Relaxed structures: LaCuO3

A uniaxial stress strained LaCuO3 along [11-20]. Positive strain is tensile. The atoms and the rest of the lattice relaxed, so that the only stress is the imposed one.

LaCuO3 (R-3c), -1.2% uniaxial strain along [11-20], relaxed in r2SCAN (our DFT code):
{"group": "C2/c", "cell": {"a": 9.389, "b": 5.421, "c": 5.427, "beta": 124.28}, "sites": [["Cu", "4d", 0.25, 0.25, 0.5], ["La", "4e", 0, 0.2494, 0.75], ["O", "4e", 0, 0.2147, 0.25], ["O", "8f", 0.2328, 0.4675, 0.2]]}

LaCuO3 (R-3c), -1.2% uniaxial strain along [11-20], relaxed in PBEsol (our DFT code):
{"group": "C2/c", "cell": {"a": 9.309, "b": 5.406, "c": 5.386, "beta": 123.94}, "sites": [["Cu", "4d", 0.25, 0.25, 0.5], ["La", "4e", 0, 0.2491, 0.75], ["O", "4e", 0, 0.2103, 0.25], ["O", "8f", 0.2309, 0.4649, 0.1958]]}

LaCuO3 (R-3c), -1.2% uniaxial strain along [11-20], relaxed in HSE06 (our DFT code) (doubtful: the cells may differ in a second way, such as a distortion that only some of them made, so their differences needn't come from the stated change):
{"group": "C2/c", "cell": {"a": 9.122, "b": 5.421, "c": 5.777, "beta": 124.81}, "sites": [["Cu", "4d", 0.25, 0.25, 0.5], ["La", "4e", 0, 0.243, 0.75], ["O", "4e", 0, 0.3148, 0.25], ["O", "8f", 0.2137, 0.0096, 0.1559]]}

LaCuO3 (R-3c), -1.2% uniaxial strain along [11-20], relaxed in WC (SIESTA):
{"group": "C2/c", "cell": {"a": 9.337, "b": 5.426, "c": 5.403, "beta": 123.92}, "sites": [["Cu", "4d", 0.25, 0.25, 0.5], ["La", "4e", 0, 0.2495, 0.75], ["O", "4e", 0, 0.2125, 0.25], ["O", "8f", 0.2318, 0.4655, 0.1973]]}

LaCuO3 (R-3c), +1.2% uniaxial strain along [11-20], relaxed in r2SCAN (our DFT code) (doubtful: two programs disagree under PBEsol):
{"group": "C2/c", "cell": {"a": 9.351, "b": 5.553, "c": 5.405, "beta": 125.07}, "sites": [["Cu", "4d", 0.25, 0.25, 0.5], ["La", "4e", 0, 0.2516, 0.75], ["O", "4e", 0, 0.1906, 0.25], ["O", "8f", 0.2191, 0.4957, 0.2151]]}

LaCuO3 (R-3c), +1.2% uniaxial strain along [11-20], relaxed in PBEsol (our DFT code) (doubtful: two programs disagree under PBEsol):
{"group": "C2/c", "cell": {"a": 9.3, "b": 5.537, "c": 5.367, "beta": 125.13}, "sites": [["Cu", "4d", 0.25, 0.25, 0.5], ["La", "4e", 0, 0.2523, 0.75], ["O", "4e", 0, 0.1859, 0.25], ["O", "8f", 0.2161, 0.4985, 0.2146]]}

LaCuO3 (R-3c), +1.2% uniaxial strain along [11-20], relaxed in HSE06 (our DFT code) (doubtful: it relaxed to a cell whose proportions differ from the given one's by over 8%):
{"group": "C2/c", "cell": {"a": 9.071, "b": 5.553, "c": 5.715, "beta": 125.09}, "sites": [["Cu", "4d", 0.25, 0.25, 0.5], ["La", "4e", 0, 0.2432, 0.75], ["O", "4e", 0, 0.324, 0.25], ["O", "8f", 0.2095, 0.0006, 0.1574]]}

LaCuO3 (R-3c), +1.2% uniaxial strain along [11-20], relaxed in WC (SIESTA):
{"group": "C2/c", "cell": {"a": 9.316, "b": 5.558, "c": 5.381, "beta": 125.0}, "sites": [["Cu", "4d", 0.25, 0.25, 0.5], ["La", "4e", 0, 0.2516, 0.75], ["O", "4e", 0, 0.1878, 0.25], ["O", "8f", 0.2175, 0.4961, 0.2136]]}

LaCuO3 (R-3c), +2.4% uniaxial strain along [11-20], relaxed in r2SCAN (our DFT code) (doubtful: two programs disagree under PBEsol):
{"group": "C2/c", "cell": {"a": 9.321, "b": 5.619, "c": 5.389, "beta": 125.15}, "sites": [["Cu", "4d", 0.25, 0.25, 0.5], ["La", "4e", 0, 0.2504, 0.75], ["O", "4e", 0, 0.1873, 0.25], ["O", "8f", 0.2181, 0.4965, 0.215]]}

LaCuO3 (R-3c), +2.4% uniaxial strain along [11-20], relaxed in PBEsol (our DFT code) (doubtful: two programs disagree under PBEsol):
{"group": "C2/c", "cell": {"a": 9.267, "b": 5.603, "c": 5.348, "beta": 125.18}, "sites": [["Cu", "4d", 0.25, 0.25, 0.5], ["La", "4e", 0, 0.2511, 0.75], ["O", "4e", 0, 0.1827, 0.25], ["O", "8f", 0.2154, 0.499, 0.2144]]}

LaCuO3 (R-3c), +2.4% uniaxial strain along [11-20], relaxed in HSE06 (our DFT code) (doubtful: it relaxed to a cell whose proportions differ from the given one's by over 8%):
{"group": "C2/c", "cell": {"a": 9.06, "b": 5.618, "c": 5.678, "beta": 125.31}, "sites": [["Cu", "4d", 0.25, 0.25, 0.5], ["La", "4e", 0, 0.2434, 0.75], ["O", "4e", 0, 0.3278, 0.25], ["O", "8f", 0.2079, 0.0046, 0.6596]]}

LaCuO3 (R-3c), +2.4% uniaxial strain along [11-20], relaxed in WC (SIESTA):
{"group": "C2/c", "cell": {"a": 9.286, "b": 5.624, "c": 5.362, "beta": 125.08}, "sites": [["Cu", "4d", 0.25, 0.25, 0.5], ["La", "4e", 0, 0.2506, 0.75], ["O", "4e", 0, 0.1842, 0.25], ["O", "8f", 0.2166, 0.4974, 0.2141]]}

LaCuO3 (R-3c), +2.4% uniaxial strain along [11-20], other dimensions held, relaxed in r2SCAN (our DFT code):
{"group": "C2/c", "cell": {"a": 9.337, "b": 5.619, "c": 5.415, "beta": 124.36}, "sites": [["Cu", "4d", 0.25, 0.25, 0.5], ["La", "4e", 0, 0.2496, 0.75], ["O", "4e", 0, 0.1906, 0.25], ["O", "8f", 0.2203, 0.4795, 0.2019]]}

LaCuO3 (R-3c), +2.4% uniaxial strain along [11-20], other dimensions held, relaxed in PBEsol (our DFT code):
{"group": "C2/c", "cell": {"a": 9.253, "b": 5.603, "c": 5.375, "beta": 124.04}, "sites": [["Cu", "4d", 0.25, 0.25, 0.5], ["La", "4e", 0, 0.25, 0.75], ["O", "4e", 0, 0.1864, 0.25], ["O", "8f", 0.2181, 0.4782, 0.1977]]}

LaCuO3 (R-3c), +2.4% uniaxial strain along [11-20], other dimensions held, relaxed in HSE06 (our DFT code) (doubtful: the cells may differ in a second way, such as a distortion that only some of them made, so their differences needn't come from the stated change):
{"group": "C2/c", "cell": {"a": 9.314, "b": 5.618, "c": 5.405, "beta": 124.23}, "sites": [["Cu", "4d", 0.25, 0.25, 0.5], ["La", "4e", 0, 0.2428, 0.75], ["O", "4e", 0, 0.1905, 0.25], ["O", "8f", 0.2269, 0.4363, 0.207]]}

LaCuO3 (R-3c), +2.4% uniaxial strain along [11-20], other dimensions held, relaxed in WC (SIESTA):
{"group": "C2/c", "cell": {"a": 9.276, "b": 5.624, "c": 5.39, "beta": 123.98}, "sites": [["Cu", "4d", 0.25, 0.25, 0.5], ["La", "4e", 0, 0.2503, 0.75], ["O", "4e", 0, 0.1866, 0.25], ["O", "8f", 0.2179, 0.4815, 0.1999]]}
